Crystal record: LiScPtSn (F-43m)

The starting structure is a calculated one from the Open Quantum Materials Database.

The geometry is from r2SCAN (VASP, 520 eV cutoff) under symmetry constraints. Single-point runs followed with the hybrid HSE06 (VASP).

Computing times, on virtual CPUs of a shared Intel Xeon server
Method | k-points | One run
r2SCAN (VASP) | 8×8×8 | 73 s on 1 CPU
MVS (VASP) | 8×8×8 | 2.3 min on 1 CPU
TPSS (VASP) | 8×8×8 | 46 s on 1 CPU
HSEsol (VASP) | 4×4×4 | 7.4 min on 1 CPU
HSE06 (VASP) | 4×4×4 | 7.2 min on 1 CPU
One run is the wall time to compute the 4-atom cell from scratch, at fixed geometry with those k-points, plus any analysis of its bands, orbitals and charges, which differs between methods.

Spin-orbit coupling is left out of the gap, though the crystal holds Pt. A mobility here is the drift mobility that phonons alone allow, with no impurities, defects or alloy disorder; a Hall mobility can be 0.6 to 2 times that. It is from the Boltzmann equation at the r2SCAN geometry, with bands fitted to a separate HSE06 run and spin–orbit coupling added. The phonons and couplings are PBEsol's, as the program for them takes no meta-GGA. The phonons are adjusted to match the speeds of sound and zone-centre vibrations of r2SCAN (VASP), and PBEsol's permittivity is lowered by a rule tuned to measured ones. In tests with r2SCAN the mobility was 0.7 to 1.2 times the highest measured one for the purest crystals (Si, Ge, GaAs and InP). Across 33 crystals this ratio was typically 1.3, as it was with PBEsol, and between 0.8 and 5 in four cases out of five. A change of under about 10% can be numerical. For holes, two kinds of valley lie so close in energy that HSE06's usual error could change the mobility greatly. A review of the runs doubts the band gap from MVS (VASP), as the run may have ended in a false, metastable or unconverged electronic or spin state.

Band gap (eV): r2SCAN gives 0.97, HSE06 gives 1.11
Formation energy (eV/atom): r2SCAN gives −1.017
Volume per atom (Å³): r2SCAN gives 17.06
Electron mobility at 300 K (mean over directions), in cm²/(V s): r2SCAN gives 21.4

In r2SCAN the gap is indirect; the valence edge is mainly Sc d and Pt p; the conduction edge is mainly Sc d and Pt d.

At 0 K, r2SCAN finds no imaginary vibration at the zone centre.

The crystal is cubic (F-43m). Its primitive cell in fractional coordinates:
a, b, c = 4.587, 4.587, 4.587 Å; α, β, γ = 60°, 60°, 60°
Li 0 0 0
Sc 0.75 0.75 0.75
Sn 0.25 0.25 0.25
Pt 0.5 0.5 0.5